Relaxed structures: ThIrAl

Films of ThIrAl with (10-10) faces were cut to different thicknesses. Each has the bulk's composition, and bare surfaces. The in-plane lattice was held at the bulk's, and all atoms relaxed.

ThIrAl (P-62m), relaxed in r2SCAN:
{"group": "P-62m", "cell": {"a": 7.181, "c": 4.161}, "sites": [["Al", "3g", 0, 0.7734, 0.5], ["Ir", "1a", 0, 0, 0], ["Ir", "2d", "1/3", "2/3", 0.5], ["Th", "3f", 0, 0.4206, 0]]}

ThIrAl (P-62m), relaxed in PBEsol:
{"group": "P-62m", "cell": {"a": 7.104, "c": 4.146}, "sites": [["Al", "3g", 0, 0.7701, 0.5], ["Ir", "1a", 0, 0, 0], ["Ir", "2d", "1/3", "2/3", 0.5], ["Th", "3f", 0, 0.4197, 0]]}

ThIrAl (P-62m), relaxed in r2SCAN+D3(BJ):
{"group": "P-62m", "cell": {"a": 7.136, "c": 4.155}, "sites": [["Al", "3g", 0, 0.773, 0.5], ["Ir", "1a", 0, 0, 0], ["Ir", "2d", "1/3", "2/3", 0.5], ["Th", "3f", 0, 0.4211, 0]]}

The (10-10) surface of ThIrAl (P-62m), 6.2 Å film, relaxed in r2SCAN:
9
Lattice="7.1802 0 0 0 4.162 0 0 0 18.168" pbc="T T F"
Th 5.16 0 6.632
Ir 7.05 2.081 7.216
Al 2.709 2.081 7.693
Th 0.604 0 9.084
Ir 3.773 0 9.084
Al 5.277 2.081 9.084
Al 2.709 2.081 10.475
Ir 7.05 2.081 10.952
Th 5.16 0 11.536

The (10-10) surface of ThIrAl (P-62m), 6.2 Å film, relaxed in PBEsol:
9
Lattice="7.1032 0 0 0 4.1463 0 0 0 18.168" pbc="T T F"
Th 5.122 0 6.65
Ir 6.985 2.073 7.227
Al 2.664 2.073 7.669
Th 0.594 0 9.084
Ir 3.711 0 9.084
Al 5.221 2.073 9.084
Al 2.664 2.073 10.499
Ir 6.985 2.073 10.941
Th 5.122 0 11.518

The (10-10) surface of ThIrAl (P-62m), 6.2 Å film, relaxed in r2SCAN+D3(BJ):
9
Lattice="7.136 0 0 0 4.155 0 0 0 18.168" pbc="T T F"
Th 5.126 0 6.628
Ir 7.017 2.078 7.214
Al 2.69 2.078 7.686
Th 0.597 0 9.084
Ir 3.742 0 9.084
Al 5.243 2.078 9.084
Al 2.69 2.078 10.482
Ir 7.017 2.078 10.954
Th 5.126 0 11.541

The (10-10) surface of ThIrAl (P-62m), 12.3 Å film, relaxed in r2SCAN:
18
Lattice="7.1802 0 0 0 4.162 0 0 0 24.3247" pbc="T T F"
Th 5.118 0 6.605
Ir 7.005 2.081 7.212
Al 2.722 2.081 7.619
Th 0.608 0 9.016
Ir 3.677 0 9.07
Al 5.238 2.081 9.077
Al 2.783 2.081 10.459
Ir 0.04 2.081 11.12
Th 5.12 0 11.691
Th 1.53 0 12.634
Ir 3.63 2.081 13.204
Al 6.373 2.081 13.866
Al 1.648 2.081 15.248
Ir 0.087 0 15.255
Th 4.198 0 15.308
Al 6.312 2.081 16.705
Ir 3.415 2.081 17.112
Th 1.528 0 17.72

The (10-10) surface of ThIrAl (P-62m), 12.3 Å film, relaxed in PBEsol:
18
Lattice="7.1032 0 0 0 4.1463 0 0 0 24.3247" pbc="T T F"
Th 5.093 0 6.657
Ir 6.951 2.073 7.256
Al 2.67 2.073 7.632
Th 0.602 0 9.057
Ir 3.63 0 9.089
Al 5.198 2.073 9.116
Al 2.74 2.073 10.495
Ir 0.027 2.073 11.135
Th 5.053 0 11.686
Th 1.501 0 12.638
Ir 3.578 2.073 13.19
Al 6.292 2.073 13.83
Ir 0.079 0 15.235
Al 1.646 2.073 15.208
Th 4.153 0 15.268
Al 6.222 2.073 16.692
Ir 3.399 2.073 17.069
Th 1.542 0 17.668

The (10-10) surface of ThIrAl (P-62m), 12.3 Å film, relaxed in r2SCAN+D3(BJ):
18
Lattice="7.136 0 0 0 4.155 0 0 0 24.3247" pbc="T T F"
Th 5.086 0 6.612
Ir 6.974 2.078 7.222
Al 2.701 2.078 7.626
Th 0.601 0 9.027
Ir 3.651 0 9.084
Al 5.206 2.078 9.086
Al 2.764 2.078 10.468
Ir 0.038 2.078 11.125
Th 5.09 0 11.695
Th 1.522 0 12.63
Ir 3.606 2.078 13.199
Al 6.332 2.078 13.857
Ir 0.083 0 15.241
Al 1.638 2.078 15.238
Th 4.169 0 15.297
Al 6.269 2.078 16.698
Ir 3.406 2.078 17.103
Th 1.518 0 17.713

The (10-10) surface of ThIrAl (P-62m), 18.5 Å film, relaxed in r2SCAN:
27
Lattice="7.1802 0 0 0 4.162 0 0 0 30.4813" pbc="T T F"
Th 5.122 0 6.569
Ir 7.006 2.081 7.169
Al 2.722 2.081 7.587
Th 0.603 0 8.98
Ir 3.667 0 9.032
Al 5.239 2.081 9.042
Al 2.781 2.081 10.427
Ir 0.028 2.081 11.097
Th 5.118 0 11.65
Th 1.51 0 12.619
Ir 3.595 2.081 13.171
Al 6.371 2.081 13.831
Ir 0.019 0 15.241
Th 4.17 0 15.241
Al 1.629 2.081 15.241
Al 6.371 2.081 16.65
Ir 3.595 2.081 17.31
Th 1.51 0 17.863
Th 5.118 0 18.831
Ir 0.028 2.081 19.384
Al 2.781 2.081 20.054
Ir 3.667 0 21.449
Al 5.239 2.081 21.439
Th 0.603 0 21.501
Al 2.722 2.081 22.895
Ir 7.006 2.081 23.312
Th 5.122 0 23.912

The (10-10) surface of ThIrAl (P-62m), 18.5 Å film, relaxed in PBEsol:
27
Lattice="7.1032 0 0 0 4.1463 0 0 0 30.4813" pbc="T T F"
Th 5.101 0 6.655
Ir 6.955 2.073 7.248
Al 2.672 2.073 7.634
Th 0.599 0 9.055
Ir 3.624 0 9.083
Al 5.2 2.073 9.115
Al 2.741 2.073 10.495
Ir 0.021 2.073 11.143
Th 5.052 0 11.68
Th 1.486 0 12.654
Ir 3.549 2.073 13.193
Al 6.286 2.073 13.826
Ir 0.013 0 15.241
Th 4.127 0 15.241
Al 1.631 2.073 15.241
Al 6.286 2.073 16.655
Ir 3.549 2.073 17.288
Th 1.486 0 17.828
Th 5.052 0 18.801
Ir 0.021 2.073 19.338
Al 2.741 2.073 19.986
Th 0.599 0 21.426
Ir 3.624 0 21.398
Al 5.2 2.073 21.366
Al 2.672 2.073 22.847
Ir 6.955 2.073 23.233
Th 5.101 0 23.826

The (10-10) surface of ThIrAl (P-62m), 18.5 Å film, relaxed in r2SCAN+D3(BJ):
27
Lattice="7.136 0 0 0 4.155 0 0 0 30.4813" pbc="T T F"
Th 5.089 0 6.596
Ir 6.974 2.078 7.198
Al 2.701 2.078 7.612
Th 0.596 0 9.01
Ir 3.642 0 9.065
Al 5.207 2.078 9.071
Al 2.763 2.078 10.454
Ir 0.027 2.078 11.122
Th 5.088 0 11.672
Th 1.502 0 12.631
Ir 3.574 2.078 13.185
Al 6.33 2.078 13.837
Ir 0.019 0 15.241
Th 4.14 0 15.241
Al 1.622 2.078 15.241
Al 6.33 2.078 16.644
Ir 3.574 2.078 17.296
Th 1.502 0 17.851
Th 5.088 0 18.809
Ir 0.027 2.078 19.36
Al 2.763 2.078 20.027
Ir 3.642 0 21.416
Al 5.207 2.078 21.41
Th 0.596 0 21.472
Al 2.701 2.078 22.869
Ir 6.974 2.078 23.283
Th 5.089 0 23.885
